TiCoAl (Cmcm)

The starting structure is a calculated one from the Alexandria database (agm002197822).

Method
We optimised the atoms and lattice with plane-wave r2SCAN in our DFT code, keeping the symmetry. We then ran the hybrid HSE06 (our DFT code) on the result. For comparison we relaxed it with PBEsol (our DFT code) and the machine-learned potential SevenNet-0.

Computing times, on virtual CPUs of a shared AMD EPYC server
Method | k-points | One run
r2SCAN (our DFT code) | 10×10×9 | 62 s on 1 CPU
r2SCAN (VASP) | 10×10×9 | not given
PBEsol (our DFT code) | 10×10×9 | 46 s on 1 CPU
mBEEF (VASP) | 10×10×9 | not given
r2SCAN (our DFT code, second run) | 10×10×9 | 98 s on 1 CPU
HSE06 (our DFT code) | 10×10×9 | 46 s on 8 CPUs
HSE12s (our DFT code) | 10×10×9 | 46 s on 8 CPUs
SevenNet-0 | n/a | under 1 s on 1 CPU
One run is the wall time to compute the 6-atom cell from scratch, at fixed geometry with those k-points, plus any analysis of its bands, orbitals and charges, which differs between methods.

The properties listed below are for a state with no moment on Co. HSE06 tends to make a metal's bands too wide and its moments too large, so a GGA is often nearer to measurement. The density of states is a broadened average over interpolated bands, and can be 20% or more from the value at the Fermi level itself.

Structure
The crystal is orthorhombic (Cmcm). Its primitive cell in JSON:
{"lattice_angstrom": [[1.9402, -5.1899, 0.0], [1.9402, 5.1899, 0.0], [0.0, 0.0, 4.01]], "species": ["Al", "Al", "Ti", "Ti", "Co", "Co"], "fractional": [[0.6004, 0.3996, 0.75], [0.3996, 0.6004, 0.25], [0.8986, 0.1014, 0.75], [0.1014, 0.8986, 0.25], [0.2429, 0.7571, 0.75], [0.7571, 0.2429, 0.25]]}

Properties
Property | Method and value
Formation energy (eV/atom) | r2SCAN gives −0.445, PBEsol gives −0.501, SevenNet-0 gives −0.652
Volume per atom (Å³) | r2SCAN gives 13.46, PBEsol gives 13.30, SevenNet-0 gives 13.62
Bulk modulus (GPa) | PBEsol gives 156, SevenNet-0 gives 162
Density of states at E_F (states/eV per atom) | r2SCAN gives 0.60, HSE06 gives 0.27, PBEsol gives 0.70
Shear modulus (GPa) | PBEsol gives 82, SevenNet-0 gives 48
Debye temperature from elasticity (K) | PBEsol gives 538, SevenNet-0 gives 419

It has no band gap in r2SCAN, and the states at the Fermi level are mainly Ti d and Co d. It has none in HSE06 or HSE12s either. The force field EAM disagrees on the volume per atom, giving 15.06 Å³.

Stability
At 0 K, PBEsol finds no imaginary vibration at the zone centre.